Crystal record: Ti8P2Sb5As (Fmm2)

Ti8P2Sb5As was derived from Mn4PAs3 (Pm) by replacing 83.3% of the As by Sb in an ordered pattern, then replacing Mn by Ti.

We optimised the atoms and lattice with plane-wave PBEsol in our DFT code, keeping the symmetry. We then ran the hybrid HSE06 (our DFT code) and r2SCAN (GPAW) on the result. For comparison we relaxed it with the machine-learned potential SevenNet-0.

Computing times, on virtual CPUs of a shared AMD EPYC server
Method | k-points | One run
PBEsol (our DFT code) | 6×6×6 | 2.4 min on 2 CPUs
mBEEF (VASP) | 6×6×6 | not given
r2SCAN (GPAW) | 6×6×6 | not given
HSE06 (our DFT code) | 6×6×6 | 2.2 min on 16 CPUs
HISS (our DFT code) | 6×6×6 | 1.8 min on 16 CPUs
SevenNet-0 | n/a | under 1 s on 1 CPU
PBEsol+DMFT (w2dynamics) | 6×6×6 | not given
One run is the wall time to compute the 16-atom cell from scratch, at fixed geometry with those k-points, plus any analysis of its bands, orbitals and charges, which differs between methods. DMFT's k-points and times are for primitive cells, which can have fewer atoms, and one run covers its bands and all the iterations of its loop.

The formation energy's elemental references include orthorhombic P. HSE06 tends to make a metal's bands too wide and its moments too large, so a GGA is often nearer to measurement. The density of states is a broadened average over interpolated bands, and can be 20% or more from the value at the Fermi level itself.

Orthorhombic, Fmm2 (No. 42), with a = 7.571 Å, b = 12.327 Å, c = 13.222 Å
P 8c (0, 0.2594, 0.2718)
Ti 16e (0.230, 0.1325, 0.3439), 8c (0, 0.3701, 0.1081), 8c (0, 0.1361, 0.1216)
Sb 8b (1/4, 1/4, 0.0165), 8d (0.252, 0, 0.1846), 4a (0, 0, 0.9389)
As 4a (0, 0, 0.4372)

At 0 K, SevenNet-0 finds no imaginary vibration at the zone centre.

Property | Method and value
Formation energy (eV/atom) | PBEsol gives −0.678, SevenNet-0 gives −0.709
Volume per atom (Å³) | PBEsol gives 19.28, SevenNet-0 gives 19.58
Bulk modulus (GPa) | SevenNet-0 gives 95
Density of states within 0.4 eV of E_F (states/eV per atom) | PBEsol gives 0.75, HSE06 gives 0.51, r2SCAN gives 0.69

It has no band gap in PBEsol, and the states at the Fermi level are mainly Ti d. It has none in HSE06 or HISS either. Dynamical mean-field theory (PBEsol+DMFT in w2dynamics; U = 3.7 eV and J = 0.57 eV on Ti d; a static U of 2 eV on As p and 2 eV on P p and 2 eV on Sb p) describes the paramagnet at 600 K. Such results depend on U and J, and some true Mott insulators stay metals. The paramagnet is a Fermi liquid. It has a mass enhancement of 1.2 and no large unscreened d moment.